Relaxed structures: PtNiSi2

In PtNiSi2, every Pt atom was replaced by Co, Pd or Ir. Each began in the structure of PtNiSi2, and the atoms and the lattice relaxed within its symmetry.

CoNiSi2 (P4mm), relaxed in LDA (VASP):
{"group": "P4mm", "cell": {"a": 3.061, "c": 4.671}, "sites": [["Co", "1a", 0, 0, 0.6629], ["Ni", "1b", 0.5, 0.5, 0.3388], ["Si", "1a", 0, 0, 0.1592], ["Si", "1b", 0.5, 0.5, 0.8391]]}

PdNiSi2 (P4mm), relaxed in LDA (VASP):
{"group": "P4mm", "cell": {"a": 3.207, "c": 4.86}, "sites": [["Ni", "1b", 0.5, 0.5, 0.3276], ["Pd", "1a", 0, 0, 0.6546], ["Si", "1a", 0, 0, 0.1637], ["Si", "1b", 0.5, 0.5, 0.8541]]}

IrNiSi2 (P4mm), unstable to distortion according to a learned potential, relaxed in LDA (VASP):
{"group": "P4mm", "cell": {"a": 3.184, "c": 4.897}, "sites": [["Ir", "1a", 0, 0, 0.6624], ["Ni", "1b", 0.5, 0.5, 0.3187], ["Si", "1a", 0, 0, 0.1647], ["Si", "1b", 0.5, 0.5, 0.8542]]}

CoNiSi2 (P4mm), held on the lattice of PtNiSi2, relaxed in LDA (VASP):
{"group": "P4mm", "cell": {"a": 3.253, "c": 4.824}, "sites": [["Co", "1a", 0, 0, 0.6691], ["Ni", "1b", 0.5, 0.5, 0.3327], ["Si", "1a", 0, 0, 0.164], ["Si", "1b", 0.5, 0.5, 0.8343]]}
